Relaxed structures: HfTa3Nb3C7

Hydrostatic pressure was applied to HfTa3Nb3C7. The atoms and the lattice relaxed at each pressure.

HfTa3Nb3C7 (R3m), relaxed in PBEsol (VASP):
{"group": "R3m", "cell": {"a": 3.158, "c": 54.168}, "sites": [["C", "3a", 0, 0, 0.0703], ["C", "3a", 0, 0, 0.215], ["C", "3a", 0, 0, 0.3563], ["C", "3a", 0, 0, 0.5006], ["C", "3a", 0, 0, 0.6422], ["C", "3a", 0, 0, 0.7871], ["C", "3a", 0, 0, 0.9286], ["Hf", "3a", 0, 0, 0.4285], ["Nb", "3a", 0, 0, 0.7131], ["Nb", "3a", 0, 0, 0.8574], ["Nb", "3a", 0, 0, 0.9999], ["Ta", "3a", 0, 0, 0.1441], ["Ta", "3a", 0, 0, 0.2854], ["Ta", "3a", 0, 0, 0.5717]]}

HfTa3Nb3C7 (R3m), at 2.5 GPa, relaxed in r2SCAN (VASP):
{"group": "R3m", "cell": {"a": 3.171, "c": 54.36}, "sites": [["C", "3a", 0, 0, 0.0715], ["C", "3a", 0, 0, 0.213], ["C", "3a", 0, 0, 0.3579], ["C", "3a", 0, 0, 0.4995], ["C", "3a", 0, 0, 0.6437], ["C", "3a", 0, 0, 0.7849], ["C", "3a", 0, 0, 0.9295], ["Hf", "3a", 0, 0, 0.5715], ["Nb", "3a", 0, 0, 0], ["Nb", "3a", 0, 0, 0.1427], ["Nb", "3a", 0, 0, 0.2869], ["Ta", "3a", 0, 0, 0.4283], ["Ta", "3a", 0, 0, 0.7146], ["Ta", "3a", 0, 0, 0.8558]]}

HfTa3Nb3C7 (R3m), at 2.5 GPa, relaxed in PBEsol (VASP):
{"group": "R3m", "cell": {"a": 3.15, "c": 54.03}, "sites": [["C", "3a", 0, 0, 0.0703], ["C", "3a", 0, 0, 0.215], ["C", "3a", 0, 0, 0.3563], ["C", "3a", 0, 0, 0.5006], ["C", "3a", 0, 0, 0.6422], ["C", "3a", 0, 0, 0.787], ["C", "3a", 0, 0, 0.9286], ["Hf", "3a", 0, 0, 0.4285], ["Nb", "3a", 0, 0, 0.7131], ["Nb", "3a", 0, 0, 0.8574], ["Nb", "3a", 0, 0, 0.9999], ["Ta", "3a", 0, 0, 0.1441], ["Ta", "3a", 0, 0, 0.2854], ["Ta", "3a", 0, 0, 0.5717]]}

HfTa3Nb3C7 (R3m), at 5 GPa, relaxed in r2SCAN (VASP):
{"group": "R3m", "cell": {"a": 3.163, "c": 54.225}, "sites": [["C", "3a", 0, 0, 0.0705], ["C", "3a", 0, 0, 0.2151], ["C", "3a", 0, 0, 0.3563], ["C", "3a", 0, 0, 0.5005], ["C", "3a", 0, 0, 0.6421], ["C", "3a", 0, 0, 0.787], ["C", "3a", 0, 0, 0.9285], ["Hf", "3a", 0, 0, 0.4285], ["Nb", "3a", 0, 0, 0.7131], ["Nb", "3a", 0, 0, 0.8573], ["Nb", "3a", 0, 0, 0], ["Ta", "3a", 0, 0, 0.1441], ["Ta", "3a", 0, 0, 0.2854], ["Ta", "3a", 0, 0, 0.5717]]}

HfTa3Nb3C7 (R3m), at 5 GPa, relaxed in PBEsol (VASP):
{"group": "R3m", "cell": {"a": 3.142, "c": 53.898}, "sites": [["C", "3a", 0, 0, 0.0714], ["C", "3a", 0, 0, 0.213], ["C", "3a", 0, 0, 0.3578], ["C", "3a", 0, 0, 0.4994], ["C", "3a", 0, 0, 0.6437], ["C", "3a", 0, 0, 0.785], ["C", "3a", 0, 0, 0.9297], ["Hf", "3a", 0, 0, 0.5715], ["Nb", "3a", 0, 0, 0.0001], ["Nb", "3a", 0, 0, 0.1426], ["Nb", "3a", 0, 0, 0.2869], ["Ta", "3a", 0, 0, 0.4283], ["Ta", "3a", 0, 0, 0.7146], ["Ta", "3a", 0, 0, 0.8559]]}

HfTa3Nb3C7 (R3m), at 7.5 GPa, relaxed in r2SCAN (VASP):
{"group": "R3m", "cell": {"a": 3.155, "c": 54.093}, "sites": [["C", "3a", 0, 0, 0.0705], ["C", "3a", 0, 0, 0.2151], ["C", "3a", 0, 0, 0.3563], ["C", "3a", 0, 0, 0.5005], ["C", "3a", 0, 0, 0.6421], ["C", "3a", 0, 0, 0.787], ["C", "3a", 0, 0, 0.9285], ["Hf", "3a", 0, 0, 0.4285], ["Nb", "3a", 0, 0, 0.7131], ["Nb", "3a", 0, 0, 0.8573], ["Nb", "3a", 0, 0, 0], ["Ta", "3a", 0, 0, 0.1441], ["Ta", "3a", 0, 0, 0.2854], ["Ta", "3a", 0, 0, 0.5717]]}

HfTa3Nb3C7 (R3m), at 7.5 GPa, relaxed in PBEsol (VASP):
{"group": "R3m", "cell": {"a": 3.135, "c": 53.77}, "sites": [["C", "3a", 0, 0, 0.0714], ["C", "3a", 0, 0, 0.213], ["C", "3a", 0, 0, 0.3578], ["C", "3a", 0, 0, 0.4994], ["C", "3a", 0, 0, 0.6437], ["C", "3a", 0, 0, 0.7851], ["C", "3a", 0, 0, 0.9297], ["Hf", "3a", 0, 0, 0.5715], ["Nb", "3a", 0, 0, 0.0001], ["Nb", "3a", 0, 0, 0.1426], ["Nb", "3a", 0, 0, 0.2869], ["Ta", "3a", 0, 0, 0.4283], ["Ta", "3a", 0, 0, 0.7146], ["Ta", "3a", 0, 0, 0.8559]]}
